Relaxed structures: Cu2ZnSnS4

In Cu2ZnSnS4, one Zn atom in 4 was replaced by Cd, In or Au. All runs used one cell of 32 atoms, in which the atoms and the lattice relaxed.

Cd substituting for Zn in Cu2ZnSnS4 (I-4), 1 in 4, relaxed in PBEsol (GPAW):
{"group": "I-4", "cell": {"a": 7.649, "c": 21.674}, "sites": [["Cd", "2c", 0, 0.5, 0.25], ["Cu", "4e", 0, 0, 0.2512], ["Cu", "4f", 0, 0.5, 0.003], ["Cu", "8g", 0.2439, 0.2532, 0.6232], ["S", "8g", 0.0119, 0.2468, 0.6899], ["S", "8g", 0.0125, 0.7486, 0.4392], ["S", "8g", 0.0127, 0.7428, 0.9422], ["S", "8g", 0.014, 0.2316, 0.1849], ["Sn", "8g", 0.2465, 0.2523, 0.8765], ["Zn", "2a", 0, 0, 0], ["Zn", "2b", 0, 0, 0.5], ["Zn", "2d", 0, 0.5, 0.75]]}

In substituting for Zn in Cu2ZnSnS4 (I-4), 1 in 4, relaxed in PBEsol (GPAW):
{"group": "I-4", "cell": {"a": 7.679, "c": 21.709}, "sites": [["Cu", "4e", 0, 0, 0.2515], ["Cu", "4f", 0, 0.5, 0.0015], ["Cu", "8g", 0.2444, 0.2509, 0.6235], ["In", "2c", 0, 0.5, 0.25], ["S", "8g", 0.0158, 0.2332, 0.1859], ["S", "8g", 0.0162, 0.2472, 0.6905], ["S", "8g", 0.0164, 0.7475, 0.4404], ["S", "8g", 0.0178, 0.7446, 0.942], ["Sn", "8g", 0.2423, 0.7476, 0.6222], ["Zn", "2a", 0, 0, 0], ["Zn", "2b", 0, 0, 0.5], ["Zn", "2d", 0, 0.5, 0.75]]}

Au substituting for Zn in Cu2ZnSnS4 (I-4), 1 in 4, relaxed in PBEsol (GPAW):
{"group": "I-4", "cell": {"a": 7.611, "c": 21.724}, "sites": [["Au", "2c", 0, 0.5, 0.25], ["Cu", "4e", 0, 0, 0.2493], ["Cu", "4f", 0, 0.5, 0.0033], ["Cu", "8g", 0.2451, 0.2547, 0.6233], ["S", "8g", 0.0113, 0.2461, 0.6899], ["S", "8g", 0.0121, 0.7419, 0.9423], ["S", "8g", 0.0126, 0.7484, 0.4386], ["S", "8g", 0.0185, 0.2354, 0.1864], ["Sn", "8g", 0.2465, 0.2475, 0.8751], ["Zn", "2a", 0, 0, 0], ["Zn", "2b", 0, 0, 0.5], ["Zn", "2d", 0, 0.5, 0.75]]}
